Relaxed structures: LiSi2P3

Shear strain was applied to LiSi2P3 between [001] and [100]. The strain is the decrease of the right angle between them, in hundredths of a radian. Indices refer to the conventional cell of the ordered crystal (Imm2). Only the atoms relaxed in the strained cells.

LiSi2P3 (Imm2), relaxed in PBEsol+D3(BJ) (GPAW):
{"group": "Imm2", "cell": {"a": 3.624, "b": 11.142, "c": 5.446}, "sites": [["Li", "2a", 0, 0, 0.003], ["P", "2b", 0, 0.5, 0.23], ["P", "4d", 0, 0.1745, 0.2614], ["Si", "4d", 0, 0.3359, 0.0115]]}

LiSi2P3 (Imm2), relaxed in SCAN+rVV10 (VASP):
{"group": "Imm2", "cell": {"a": 3.654, "b": 11.196, "c": 5.488}, "sites": [["Li", "2a", 0, 0, 0.9986], ["P", "2b", 0, 0.5, 0.7747], ["P", "4d", 0, 0.1761, 0.7355], ["Si", "4d", 0, 0.3356, 0.9885]]}

LiSi2P3 (Imm2), relaxed in SOGGA11-X (VASP):
{"group": "Imm2", "cell": {"a": 3.664, "b": 11.257, "c": 5.509}, "sites": [["Li", "2a", 0, 0, 0.0007], ["P", "2b", 0, 0.5, 0.776], ["P", "4d", 0, 0.1765, 0.7343], ["Si", "4d", 0, 0.3356, 0.988]]}

LiSi2P3 (Imm2), relaxed in rev-vdW-DF2 (CP2K):
{"group": "Imm2", "cell": {"a": 3.689, "b": 11.295, "c": 5.523}, "sites": [["Li", "2a", 0, 0, 0], ["P", "2b", 0, 0.5, 0.7712], ["P", "4d", 0, 0.1746, 0.7375], ["Si", "4d", 0, 0.336, 0.9875]]}

LiSi2P3 (Imm2), +0.75% shear strain between [001] and [100], relaxed in HSE06 (our DFT code):
{"group": "Cm", "cell": {"a": 6.588, "b": 11.247, "c": 3.658, "beta": 123.29}, "sites": [["Li", "2a", 0.4992, 0.5, 0.0033], ["P", "2a", 0.2752, 0, 0.7773], ["P", "4b", 0.2353, 0.3238, 0.7328], ["Si", "4b", 0.4881, 0.1644, 0.9875]]}

LiSi2P3 (Imm2), +0.75% shear strain between [001] and [100], relaxed in PBEsol (our DFT code):
{"group": "Cm", "cell": {"a": 6.576, "b": 11.231, "c": 3.651, "beta": 123.29}, "sites": [["Li", "2a", 0.0019, 0, 0.9908], ["P", "2a", 0.2268, 0.5, 0.2175], ["P", "4b", 0.2631, 0.1754, 0.2696], ["Si", "4b", 0.012, 0.3356, 0.0156]]}

LiSi2P3 (Imm2), +0.75% shear strain between [001] and [100], relaxed in r2SCAN (our DFT code):
{"group": "Cm", "cell": {"a": 6.602, "b": 11.265, "c": 3.667, "beta": 123.31}, "sites": [["Li", "2a", 0.4988, 0.5, 0.0031], ["P", "2a", 0.2763, 0, 0.7786], ["P", "4b", 0.2349, 0.3234, 0.7324], ["Si", "4b", 0.4881, 0.1644, 0.9874]]}

LiSi2P3 (Imm2), +0.75% shear strain between [001] and [100], relaxed in PBEsol+D3(BJ) (GPAW):
{"group": "Cm", "cell": {"a": 6.521, "b": 11.141, "c": 3.623, "beta": 123.32}, "sites": [["Li", "2a", 0.4966, 0.5, 0.014], ["P", "2a", 0.2704, 0, 0.7859], ["P", "4b", 0.2385, 0.3255, 0.7285], ["Si", "4b", 0.4886, 0.1642, 0.9821]]}

LiSi2P3 (Imm2), +0.75% shear strain between [001] and [100], relaxed in SCAN+rVV10 (VASP):
{"group": "Cm", "cell": {"a": 6.568, "b": 11.199, "c": 3.653, "beta": 123.36}, "sites": [["Li", "2a", 0.4981, 0.5, 0.0005], ["P", "2a", 0.2747, 0, 0.7754], ["P", "4b", 0.2356, 0.3239, 0.734], ["Si", "4b", 0.4885, 0.1643, 0.9886]]}

LiSi2P3 (Imm2), +0.75% shear strain between [001] and [100], relaxed in SOGGA11-X (VASP):
{"group": "Cm", "cell": {"a": 6.594, "b": 11.257, "c": 3.664, "beta": 123.33}, "sites": [["Li", "2a", 0.0004, 0, 0.0046], ["P", "2a", 0.276, 0, 0.7778], ["P", "4b", 0.2343, 0.3235, 0.732], ["Si", "4b", 0.488, 0.1644, 0.9874]]}

LiSi2P3 (Imm2), +0.75% shear strain between [001] and [100], relaxed in rev-vdW-DF2 (CP2K):
{"group": "Cm", "cell": {"a": 6.618, "b": 11.295, "c": 3.689, "beta": 123.44}, "sites": [["Li", "2a", 0.4999, 0.5, 0.004], ["P", "2a", 0.2712, 0, 0.7732], ["P", "4b", 0.2375, 0.3254, 0.7351], ["Si", "4b", 0.4875, 0.164, 0.9869]]}

LiSi2P3 (Imm2), +1.5% shear strain between [001] and [100], relaxed in HSE06 (our DFT code):
{"group": "Cm", "cell": {"a": 6.565, "b": 11.247, "c": 3.658, "beta": 123.0}, "sites": [["Li", "2a", 0.4991, 0.5, 0.0075], ["P", "2a", 0.2752, 0, 0.7794], ["P", "4b", 0.2353, 0.3238, 0.7303], ["Si", "4b", 0.4881, 0.1644, 0.9868]]}

LiSi2P3 (Imm2), +1.5% shear strain between [001] and [100], relaxed in PBEsol (our DFT code):
{"group": "Cm", "cell": {"a": 6.553, "b": 11.231, "c": 3.651, "beta": 122.99}, "sites": [["Li", "2a", 0.0021, 0, 0.9849], ["P", "2a", 0.2267, 0.5, 0.2135], ["P", "4b", 0.2631, 0.1753, 0.2732], ["Si", "4b", 0.0119, 0.3356, 0.017]]}

LiSi2P3 (Imm2), +1.5% shear strain between [001] and [100], relaxed in r2SCAN (our DFT code):
{"group": "Cm", "cell": {"a": 6.579, "b": 11.265, "c": 3.667, "beta": 123.02}, "sites": [["Li", "2a", 0.0013, 0, 0.9925], ["P", "2a", 0.2237, 0.5, 0.2191], ["P", "4b", 0.265, 0.1765, 0.2702], ["Si", "4b", 0.0119, 0.3356, 0.0134]]}

LiSi2P3 (Imm2), +1.5% shear strain between [001] and [100], relaxed in PBEsol+D3(BJ) (GPAW):
{"group": "Cm", "cell": {"a": 6.498, "b": 11.141, "c": 3.623, "beta": 123.02}, "sites": [["Li", "2a", 0.4962, 0.5, 0.0207], ["P", "2a", 0.2705, 0, 0.7905], ["P", "4b", 0.2386, 0.3256, 0.7246], ["Si", "4b", 0.4886, 0.1643, 0.9804]]}

LiSi2P3 (Imm2), +1.5% shear strain between [001] and [100], relaxed in SCAN+rVV10 (VASP):
{"group": "Cm", "cell": {"a": 6.545, "b": 11.199, "c": 3.653, "beta": 123.06}, "sites": [["Li", "2a", 0.0016, 0, 0.9916], ["P", "2a", 0.2254, 0.5, 0.2214], ["P", "4b", 0.2644, 0.1761, 0.2696], ["Si", "4b", 0.0115, 0.3357, 0.0133]]}

LiSi2P3 (Imm2), +1.5% shear strain between [001] and [100], relaxed in SOGGA11-X (VASP):
{"group": "Cm", "cell": {"a": 6.571, "b": 11.257, "c": 3.664, "beta": 123.03}, "sites": [["Li", "2a", 0.0003, 0, 0.0085], ["P", "2a", 0.2761, 0, 0.78], ["P", "4b", 0.2343, 0.3235, 0.7296], ["Si", "4b", 0.4881, 0.1644, 0.9868]]}

LiSi2P3 (Imm2), +1.5% shear strain between [001] and [100], relaxed in rev-vdW-DF2 (CP2K):
{"group": "Cm", "cell": {"a": 6.595, "b": 11.295, "c": 3.689, "beta": 123.14}, "sites": [["Li", "2a", 0.4999, 0.5, 0.008], ["P", "2a", 0.2712, 0, 0.7752], ["P", "4b", 0.2375, 0.3254, 0.7328], ["Si", "4b", 0.4875, 0.164, 0.9862]]}

LiSi2P3 (Imm2), +2.25% shear strain between [001] and [100], relaxed in HSE06 (our DFT code):
{"group": "Cm", "cell": {"a": 6.542, "b": 11.247, "c": 3.658, "beta": 122.7}, "sites": [["Li", "2a", 0.499, 0.5, 0.0115], ["P", "2a", 0.2752, 0, 0.7815], ["P", "4b", 0.2354, 0.3238, 0.7279], ["Si", "4b", 0.4881, 0.1644, 0.9862]]}

LiSi2P3 (Imm2), +2.25% shear strain between [001] and [100], relaxed in PBEsol (our DFT code):
{"group": "Cm", "cell": {"a": 6.53, "b": 11.231, "c": 3.651, "beta": 122.69}, "sites": [["Li", "2a", 0.0024, 0, 0.9797], ["P", "2a", 0.2267, 0.5, 0.2101], ["P", "4b", 0.263, 0.1753, 0.2764], ["Si", "4b", 0.0119, 0.3356, 0.0181]]}

LiSi2P3 (Imm2), +2.25% shear strain between [001] and [100], relaxed in r2SCAN (our DFT code):
{"group": "Cm", "cell": {"a": 6.556, "b": 11.265, "c": 3.668, "beta": 122.72}, "sites": [["Li", "2a", 0.0014, 0, 0.9883], ["P", "2a", 0.2237, 0.5, 0.2169], ["P", "4b", 0.2649, 0.1765, 0.2727], ["Si", "4b", 0.0119, 0.3356, 0.0141]]}

LiSi2P3 (Imm2), +2.25% shear strain between [001] and [100], relaxed in PBEsol+D3(BJ) (GPAW):
{"group": "Cm", "cell": {"a": 6.476, "b": 11.141, "c": 3.623, "beta": 122.72}, "sites": [["Li", "2a", 0.4959, 0.5, 0.0268], ["P", "2a", 0.2706, 0, 0.7946], ["P", "4b", 0.2387, 0.3256, 0.7209], ["Si", "4b", 0.4887, 0.1643, 0.9789]]}

LiSi2P3 (Imm2), +2.25% shear strain between [001] and [100], relaxed in SCAN+rVV10 (VASP):
{"group": "Cm", "cell": {"a": 6.523, "b": 11.199, "c": 3.653, "beta": 122.76}, "sites": [["Li", "2a", 0.4982, 0.5, 0.0136], ["P", "2a", 0.2747, 0, 0.7818], ["P", "4b", 0.2357, 0.3239, 0.7273], ["Si", "4b", 0.4885, 0.1643, 0.9856]]}

LiSi2P3 (Imm2), +2.25% shear strain between [001] and [100], relaxed in SOGGA11-X (VASP):
{"group": "Cm", "cell": {"a": 6.548, "b": 11.257, "c": 3.665, "beta": 122.73}, "sites": [["Li", "2a", 0.0003, 0, 0.0117], ["P", "2a", 0.2762, 0, 0.7814], ["P", "4b", 0.2343, 0.3235, 0.7276], ["Si", "4b", 0.488, 0.1644, 0.9865]]}

LiSi2P3 (Imm2), +2.25% shear strain between [001] and [100], relaxed in rev-vdW-DF2 (CP2K):
{"group": "Cm", "cell": {"a": 6.573, "b": 11.295, "c": 3.689, "beta": 122.85}, "sites": [["Li", "2a", 0.0002, 0, 0.9878], ["P", "2a", 0.2288, 0.5, 0.2226], ["P", "4b", 0.2624, 0.1746, 0.2696], ["Si", "4b", 0.0125, 0.336, 0.0145]]}
